Computed properties of Zr4AsN3 (Pm-3m)

This crystal was derived from NbN (Fm-3m) by replacing Nb by Zr, then replacing 25% of the N by As in an ordered pattern.

Method
r2SCAN: meta-GGA DFT, gave the structure
PBEsol: plane-wave DFT, relaxed for itself
PET-OMAD-S: machine-learned potential, relaxed for itself

Computing times, on virtual CPUs of a shared Intel Xeon (Granite Rapids) server
Method | k-points | One run
r2SCAN | 9×9×9 | 38 s on 1 CPU
PBEsol | 9×9×9 | 30 s on 1 CPU
PET-OMAD-S | n/a | under 1 s on 1 CPU
One run is the wall time to compute the 8-atom cell from scratch, at fixed geometry with those k-points, plus any analysis of its bands, orbitals and charges, which differs between methods.

A machine-learned potential finds that this structure, once disturbed, distorts and gains at least 191 meV per atom. The density of states is a broadened average over interpolated bands, and can be 20% or more from the value at the Fermi level itself.

Structure
The crystal is cubic (Pm-3m). Its primitive cell in fractional coordinates:
a, b, c = 4.858, 4.858, 4.858 Å; α, β, γ = 90°, 90°, 90°
As 0 0 0
N 0 0.5 0.5
N 0.5 0 0.5
N 0.5 0.5 0
Zr 0.5 0.5 0.5
Zr 0.5 0 0
Zr 0 0.5 0
Zr 0 0 0.5

Properties
Formation energy (eV/atom): r2SCAN gives −1.268, PBEsol gives −1.232, PET-OMAD-S gives −1.301
Volume per atom (Å³): r2SCAN gives 14.33, PBEsol gives 13.98, PET-OMAD-S gives 14.04
Bulk modulus (GPa): PBEsol gives 204, PET-OMAD-S gives 189
Density of states within 0.4 eV of E_F (states/eV per atom): r2SCAN gives 0.39, PBEsol gives 0.39
Shear modulus (GPa): PBEsol gives 118, PET-OMAD-S gives 103
Debye temperature from elasticity (K): PBEsol gives 557, PET-OMAD-S gives 522

It has no band gap in r2SCAN, and the states at the Fermi level are mainly Zr d.

Stability
At 0 K, r2SCAN finds no imaginary vibration at the zone centre, though PET-OMAD-S finds it unstable, with imaginary vibration in a supercell of 64 atoms (down to 52i cm⁻¹).